Relaxed structures: VAl3

In VAl3, one Al atom in 27 (site 2 of 2) was replaced by Li, Co or Sb. All runs used one cell of 36 atoms, in which the atoms and the lattice relaxed.

Li substituting for Al (site 2 of 2) in VAl3 (I4/mmm), 1 in 27, relaxed in PBEsol:
{"group": "I-4m2", "cell": {"a": 11.173, "c": 8.295}, "sites": [["Al", "2a", 0, 0, 0], ["Al", "2c", 0, 0.5, 0.25], ["Al", "8g", 0.1624, 0.1624, 0.5], ["Al", "8g", 0.1679, 0.1679, 0], ["Al", "8h", 0.1668, 0.3332, 0.75], ["Al", "8i", 0, 0.1625, 0.254], ["Al", "8i", 0, 0.3327, 0.4998], ["Al", "8i", 0, 0.3329, 0.0017], ["Li", "2b", 0, 0, 0.5], ["V", "2d", 0, 0.5, 0.75], ["V", "8h", 0.1664, 0.3336, 0.25], ["V", "8i", 0, 0.1705, 0.7548]]}

Co substituting for Al (site 2 of 2) in VAl3 (I4/mmm), 1 in 27, spin-polarized, relaxed in PBEsol:
{"group": "I-4m2", "cell": {"a": 11.147, "c": 8.268}, "sites": [["Al", "2a", 0, 0, 0], ["Al", "2d", 0, 0.5, 0.75], ["Al", "8g", 0.1671, 0.1671, 0.5], ["Al", "8h", 0.1591, 0.3409, 0.25], ["Al", "8h", 0.1684, 0.3316, 0.75], ["Al", "8i", 0, 0.1653, 0.2489], ["Al", "8i", 0, 0.1684, 0.7539], ["Al", "8i", 0, 0.3414, 0.0115], ["Co", "2c", 0, 0.5, 0.25], ["V", "2b", 0, 0, 0.5], ["V", "8g", 0.1665, 0.1665, 0], ["V", "8i", 0, 0.3289, 0.5034]]}

Sb substituting for Al (site 2 of 2) in VAl3 (I4/mmm), 1 in 27, relaxed in PBEsol:
{"group": "I-4m2", "cell": {"a": 11.291, "c": 8.254}, "sites": [["Al", "2b", 0, 0, 0.5], ["Al", "2d", 0, 0.5, 0.75], ["Al", "8g", 0.1656, 0.1656, 0.5], ["Al", "8g", 0.1721, 0.1721, 0], ["Al", "8h", 0.1662, 0.3338, 0.25], ["Al", "8i", 0, 0.1721, 0.7402], ["Al", "8i", 0, 0.3326, 0.9996], ["Al", "8i", 0, 0.3351, 0.498], ["Sb", "2a", 0, 0, 0], ["V", "2c", 0, 0.5, 0.25], ["V", "8h", 0.1671, 0.3329, 0.75], ["V", "8i", 0, 0.1653, 0.2493]]}
